Relaxed structures: In3Ga3P5As

In In3Ga3P5As, one Ga atom in 6 (site 1 of 3) was replaced by Si, Ge or Sn. All runs used one cell of 24 atoms, in which the atoms and the lattice relaxed.

In3Ga3P5As (Pm), relaxed in r2SCAN+SOC:
{"group": "Pm", "cell": {"a": 6.998, "b": 4.032, "c": 9.927, "beta": 90.06}, "sites": [["As", "1a", 0.0037, 0, 0.2307], ["Ga", "1a", 0.0015, 0, 0.9867], ["Ga", "1b", 0.1668, 0.5, 0.672], ["Ga", "1b", 0.4976, 0.5, 0.001], ["In", "1a", 0.3366, 0, 0.3375], ["In", "1a", 0.6654, 0, 0.6747], ["In", "1b", 0.8311, 0.5, 0.3322], ["P", "1a", 0.3192, 0, 0.5937], ["P", "1a", 0.6642, 0, 0.9302], ["P", "1b", 0.168, 0.5, 0.9127], ["P", "1b", 0.4979, 0.5, 0.24], ["P", "1b", 0.848, 0.5, 0.5887]]}

Si substituting for Ga (site 1 of 3) in In3Ga3P5As (Pm), 1 in 6, relaxed in r2SCAN:
24
Lattice="0 8.0933 0 -7.0105 4.0466 0.0088 -0.0127 -4.0466 9.8755" pbc="T T T"
Ga -0.019 0 0.161
Si -6.987 8.093 0.161
P -2.278 4.047 0.668
P -2.371 8.093 0.69
P -5.868 6.135 0.836
P -5.868 10.052 0.836
In -2.324 4.047 3.223
Ga -5.86 6.093 3.235
In -2.353 8.093 3.22
Ga -5.86 10.093 3.235
P -4.787 4.047 3.951
P -4.78 8.093 4.011
P -1.066 2.013 4.08
P -1.066 6.081 4.08
In -4.652 4.047 6.519
In -4.658 8.093 6.546
In -1.193 -2.032 6.631
In -1.193 2.032 6.631
P -3.535 2.027 7.499
P -3.535 6.066 7.499
As -6.982 8.093 7.624
As -6.978 4.047 7.679
Ga -3.531 2.046 9.866
Ga -3.531 6.047 9.866

Si substituting for Ga (site 1 of 3) in In3Ga3P5As (Pm), 1 in 6, relaxed in PBEsol:
24
Lattice="0 8.0579 0 -6.9874 4.0289 0.0084 -0.0121 -4.0289 9.8452" pbc="T T T"
Ga -0.019 0 0.164
Si -6.969 8.058 0.164
P -2.279 4.029 0.667
P -2.362 8.058 0.688
P -5.845 6.103 0.835
P -5.845 10.013 0.835
In -2.315 4.029 3.214
Ga -5.838 6.066 3.228
In -2.344 8.058 3.21
Ga -5.838 10.05 3.228
P -4.767 4.029 3.938
P -4.76 8.058 3.996
P -1.062 2.003 4.068
P -1.062 6.055 4.068
In -4.635 4.029 6.493
In -4.641 8.058 6.519
In -1.192 2.023 6.608
In -1.192 6.035 6.608
P -3.525 2.018 7.475
P -3.525 6.04 7.475
As -6.955 8.058 7.6
As -6.953 4.029 7.652
Ga -3.522 2.037 9.836
Ga -3.522 6.021 9.836

Si substituting for Ga (site 1 of 3) in In3Ga3P5As (Pm), 1 in 6, relaxed in r2SCAN+SOC:
24
Lattice="0 8.0916 0 -7.0092 4.0458 0.0088 -0.0126 -4.0458 9.8728" pbc="T T T"
Ga -0.019 0 0.161
Si -6.985 8.092 0.161
P -2.278 4.046 0.668
P -2.37 8.092 0.69
P -5.866 6.133 0.836
P -5.866 10.05 0.836
In -2.324 4.046 3.222
Ga -5.859 6.092 3.234
In -2.353 8.092 3.219
Ga -5.859 10.092 3.234
P -4.785 4.046 3.951
P -4.779 8.092 4.01
P -1.066 2.012 4.079
P -1.066 6.08 4.079
In -4.649 4.046 6.517
In -4.66 8.092 6.545
In -1.193 -2.03 6.628
In -1.193 2.03 6.628
P -3.535 2.026 7.496
P -3.535 6.066 7.496
As -6.983 8.092 7.621
As -6.975 4.046 7.677
Ga -3.53 2.046 9.863
Ga -3.53 6.046 9.863

Ge substituting for Ga (site 1 of 3) in In3Ga3P5As (Pm), 1 in 6, relaxed in r2SCAN:
24
Lattice="0 8.1507 0 -7.0148 4.0754 0.0029 -0.0041 -4.0754 9.8972" pbc="T T T"
Ga -7.014 4.075 0.125
Ge -6.972 8.151 0.202
P -2.369 4.075 0.693
P -2.369 8.151 0.672
P -5.824 6.037 0.861
P -5.824 10.264 0.861
In -2.339 4.075 3.239
Ga -5.845 6.099 3.25
In -2.351 8.151 3.209
Ga -5.845 10.203 3.25
P -4.776 4.075 4.03
P -4.788 8.151 3.991
P -1.068 2.027 4.065
P -1.068 6.124 4.065
In -4.661 8.151 6.536
In -1.191 2.04 6.619
In -4.645 4.075 6.581
In -1.191 6.111 6.619
P -3.533 2.025 7.514
P -3.533 6.126 7.514
As -6.997 4.075 7.647
As -6.995 8.151 7.601
Ga -3.528 2.026 9.883
Ga -3.528 6.125 9.883

Ge substituting for Ga (site 1 of 3) in In3Ga3P5As (Pm), 1 in 6, relaxed in PBEsol:
24
Lattice="0 8.1194 0 -6.9894 4.0597 0.006 -0.0085 -4.0597 9.8634" pbc="T T T"
Ga -0.005 0 0.131
Ge -6.945 8.119 0.207
P -2.358 4.06 0.692
P -2.363 8.119 0.671
P -5.804 6.021 0.86
P -5.804 10.218 0.86
In -2.33 4.06 3.23
Ga -5.824 6.078 3.243
In -2.344 8.119 3.201
Ga -5.824 10.161 3.243
P -4.758 4.06 4.013
P -4.77 8.119 3.981
P -1.067 2.019 4.053
P -1.067 6.101 4.053
In -4.646 8.119 6.513
In -1.192 2.033 6.596
In -4.63 4.06 6.553
In -1.192 6.087 6.596
P -3.525 2.017 7.488
P -3.525 6.102 7.488
As -6.973 4.06 7.62
As -6.972 8.119 7.581
Ga -3.519 2.021 9.852
Ga -3.519 6.098 9.852

Ge substituting for Ga (site 1 of 3) in In3Ga3P5As (Pm), 1 in 6, relaxed in r2SCAN+SOC:
24
Lattice="0 8.1493 0 -7.0146 4.0747 0.0039 -0.0055 -4.0747 9.8951" pbc="T T T"
Ga -0.001 0 0.123
Ge -6.972 8.149 0.204
P -2.369 4.075 0.694
P -2.369 8.149 0.672
P -5.823 6.036 0.86
P -5.823 10.263 0.86
In -2.339 4.075 3.24
Ga -5.845 6.098 3.25
In -2.352 8.149 3.209
Ga -5.845 10.201 3.25
P -4.775 4.075 4.031
P -4.788 8.149 3.991
P -1.068 2.026 4.064
P -1.068 6.123 4.064
In -4.663 8.149 6.536
In -1.192 2.039 6.618
In -4.647 4.075 6.581
In -1.192 6.11 6.618
P -3.534 2.024 7.512
P -3.534 6.125 7.512
As -6.998 4.075 7.646
As -6.997 8.149 7.599
Ga -3.529 2.026 9.881
Ga -3.529 6.123 9.881

Sn substituting for Ga (site 1 of 3) in In3Ga3P5As (Pm), 1 in 6, relaxed in r2SCAN:
24
Lattice="0 8.1551 0 -7.0982 4.0776 -0.0051 0.0072 -4.0776 9.9595" pbc="T T T"
Ga -0.001 0 0.138
Sn -0.006 4.078 0.182
P -2.535 4.078 0.727
P -2.378 8.155 0.678
P -5.829 5.999 0.901
P -5.829 10.311 0.901
In -2.37 8.155 3.227
Ga -5.897 2.052 3.3
In -2.389 4.078 3.268
Ga -5.897 6.103 3.3
P -4.819 8.155 4.027
P -1.074 2.04 4.066
P -4.823 4.078 4.073
P -1.074 6.116 4.066
In -1.215 2.078 6.625
In -4.674 4.078 6.615
In -1.215 6.077 6.625
In -4.703 8.155 6.587
As -7.084 4.078 7.536
P -3.557 2.029 7.561
P -3.557 6.126 7.561
As -7.054 8.155 7.652
Ga -3.559 2.053 9.939
Ga -3.559 6.103 9.939

Sn substituting for Ga (site 1 of 3) in In3Ga3P5As (Pm), 1 in 6, relaxed in PBEsol:
24
Lattice="0 8.1227 0 -7.0699 4.0614 -0.0031 0.0044 -4.0614 9.926" pbc="T T T"
Ga -0.004 0 0.143
Sn -0.007 4.061 0.182
P -2.527 4.061 0.728
P -2.369 8.123 0.677
P -5.805 5.975 0.902
P -5.805 10.271 0.902
In -2.363 8.123 3.218
Ga -5.874 2.041 3.294
In -2.379 4.061 3.259
Ga -5.874 6.081 3.294
P -4.799 8.123 4.015
P -1.073 2.031 4.053
P -4.803 4.061 4.059
P -1.073 6.092 4.053
In -1.215 2.073 6.6
In -4.653 4.061 6.59
In -1.215 6.05 6.6
In -4.684 8.123 6.561
P -3.545 2.02 7.535
As -7.057 4.061 7.506
P -3.545 6.103 7.535
As -7.025 8.123 7.63
Ga -3.547 2.049 9.907
Ga -3.547 6.074 9.907

Sn substituting for Ga (site 1 of 3) in In3Ga3P5As (Pm), 1 in 6, relaxed in r2SCAN+SOC:
24
Lattice="0 8.1557 0 -7.095 4.0778 -0.0053 0.0075 -4.0778 9.9566" pbc="T T T"
Ga -0.001 0 0.138
Sn -0.004 4.078 0.181
P -2.533 4.078 0.727
P -2.378 8.156 0.678
P -5.827 5.999 0.9
P -5.827 10.313 0.9
In -2.369 8.156 3.227
Ga -5.894 2.052 3.299
In -2.387 4.078 3.267
Ga -5.894 6.104 3.299
P -4.818 8.156 4.026
P -1.074 2.04 4.065
P -4.82 4.078 4.072
P -1.074 6.116 4.065
In -1.214 2.078 6.623
In -4.67 4.078 6.613
In -1.214 6.078 6.623
In -4.701 8.156 6.585
As -7.08 4.078 7.533
P -3.556 2.029 7.559
P -3.556 6.127 7.559
As -7.052 8.156 7.649
Ga -3.557 2.052 9.937
Ga -3.557 6.103 9.937
